Relaxed structures: WMo2ReS8

In WMo2ReS8, one Mo atom in 4 (site 1 of 2) was replaced by Sc, In or Bi. All runs used one cell of 24 atoms, in which the atoms and the lattice relaxed.

WMo2ReS8 (Pmm2), relaxed in r2SCAN+D3(BJ) (VASP):
{"group": "Pmm2", "cell": {"a": 3.164, "b": 12.314, "c": 5.5}, "sites": [["Mo", "1b", 0, 0.5, 0.1834], ["Mo", "1c", 0.5, 0, 0.3333], ["Re", "1d", 0.5, 0.5, 0.6487], ["S", "2g", 0, 0.1266, 0.1669], ["S", "2g", 0, 0.3786, 0.8325], ["S", "2h", 0.5, 0.1264, 0.668], ["S", "2h", 0.5, 0.3701, 0.3321], ["W", "1a", 0, 0, 0.8354]]}

Sc substituting for Mo (site 1 of 2) in WMo2ReS8 (Pmm2), 1 in 4, relaxed in r2SCAN+D3(BJ) (VASP):
{"group": "Amm2", "cell": {"a": 12.196, "b": 6.392, "c": 11.106}, "sites": [["Mo", "2b", 0.5, 0, 0.1635], ["Mo", "4d", 0, 0.25, 0.0836], ["Re", "4e", 0.5, 0.2483, 0.9189], ["S", "4c", 0.1267, 0, 0.6668], ["S", "4c", 0.1268, 0, 0.1667], ["S", "4c", 0.3731, 0, 0.8407], ["S", "4c", 0.3772, 0, 0.3342], ["S", "8f", 0.1266, 0.25, 0.9162], ["S", "8f", 0.3715, 0.2426, 0.0797], ["Sc", "2b", 0.5, 0, 0.6667], ["W", "2a", 0, 0, 0.3324], ["W", "2a", 0, 0, 0.8325]]}

Sc substituting for Mo (site 1 of 2) in WMo2ReS8 (Pmm2), 1 in 4, relaxed in PBE+D3(BJ) (VASP):
{"group": "Amm2", "cell": {"a": 11.943, "b": 6.354, "c": 11.035}, "sites": [["Mo", "2b", 0.5, 0, 0.1637], ["Mo", "4d", 0, 0.2499, 0.0834], ["Re", "4e", 0.5, 0.2481, 0.9189], ["S", "4c", 0.1303, 0, 0.6665], ["S", "4c", 0.1305, 0, 0.1663], ["S", "4c", 0.3693, 0, 0.8402], ["S", "4c", 0.3735, 0, 0.3341], ["S", "8f", 0.1304, 0.2499, 0.9164], ["S", "8f", 0.3678, 0.2431, 0.08], ["Sc", "2b", 0.5, 0, 0.6668], ["W", "2a", 0, 0, 0.3325], ["W", "2a", 0, 0, 0.8326]]}

In substituting for Mo (site 1 of 2) in WMo2ReS8 (Pmm2), 1 in 4, relaxed in r2SCAN+D3(BJ) (VASP):
{"group": "Amm2", "cell": {"a": 12.22, "b": 6.414, "c": 11.237}, "sites": [["In", "2b", 0.5, 0, 0.6691], ["Mo", "2b", 0.5, 0, 0.1627], ["Mo", "4d", 0, 0.25, 0.0836], ["Re", "4e", 0.5, 0.2483, 0.4189], ["S", "4c", 0.126, 0, 0.6671], ["S", "4c", 0.126, 0, 0.1669], ["S", "4c", 0.3721, 0, 0.8458], ["S", "4c", 0.3779, 0, 0.3324], ["S", "8f", 0.1257, 0.2499, 0.4162], ["S", "8f", 0.3697, 0.2389, 0.0774], ["W", "2a", 0, 0, 0.3322], ["W", "2a", 0, 0, 0.8324]]}

In substituting for Mo (site 1 of 2) in WMo2ReS8 (Pmm2), 1 in 4, relaxed in PBE+D3(BJ) (VASP):
{"group": "Amm2", "cell": {"a": 11.976, "b": 6.376, "c": 11.167}, "sites": [["In", "2b", 0.5, 0, 0.6691], ["Mo", "2b", 0.5, 0, 0.1634], ["Mo", "4d", 0, 0.25, 0.0834], ["Re", "4e", 0.5, 0.2483, 0.4188], ["S", "4c", 0.1295, 0, 0.6668], ["S", "4c", 0.1296, 0, 0.1665], ["S", "4c", 0.3677, 0, 0.8461], ["S", "4c", 0.3743, 0, 0.3325], ["S", "8f", 0.1294, 0.2499, 0.4164], ["S", "8f", 0.3655, 0.2379, 0.0773], ["W", "2a", 0, 0, 0.3322], ["W", "2a", 0, 0, 0.8325]]}

Bi substituting for Mo (site 1 of 2) in WMo2ReS8 (Pmm2), 1 in 4, relaxed in r2SCAN+D3(BJ) (VASP):
{"group": "Amm2", "cell": {"a": 12.322, "b": 6.454, "c": 11.263}, "sites": [["Bi", "2b", 0.5, 0, 0.6703], ["Mo", "2b", 0.5, 0, 0.1643], ["Mo", "4d", 0, 0.25, 0.5828], ["Re", "4e", 0.5, 0.2454, 0.4197], ["S", "4c", 0.1246, 0, 0.1663], ["S", "4c", 0.1247, 0, 0.6662], ["S", "4c", 0.37, 0, 0.8544], ["S", "4c", 0.3786, 0, 0.3328], ["S", "8f", 0.1243, 0.2497, 0.4151], ["S", "8f", 0.3673, 0.2277, 0.0744], ["W", "2a", 0, 0, 0.3314], ["W", "2a", 0, 0, 0.8315]]}

Bi substituting for Mo (site 1 of 2) in WMo2ReS8 (Pmm2), 1 in 4, relaxed in PBE+D3(BJ) (VASP):
{"group": "Amm2", "cell": {"a": 12.05, "b": 6.421, "c": 11.202}, "sites": [["Bi", "2b", 0.5, 0, 0.6708], ["Mo", "2b", 0.5, 0, 0.1644], ["Mo", "4d", 0, 0.25, 0.5825], ["Re", "4e", 0.5, 0.2445, 0.4199], ["S", "4c", 0.1283, 0, 0.1658], ["S", "4c", 0.1284, 0, 0.6658], ["S", "4c", 0.3659, 0, 0.8558], ["S", "4c", 0.3745, 0, 0.3326], ["S", "8f", 0.1281, 0.2496, 0.4151], ["S", "8f", 0.363, 0.2266, 0.0743], ["W", "2a", 0, 0, 0.3313], ["W", "2a", 0, 0, 0.8314]]}
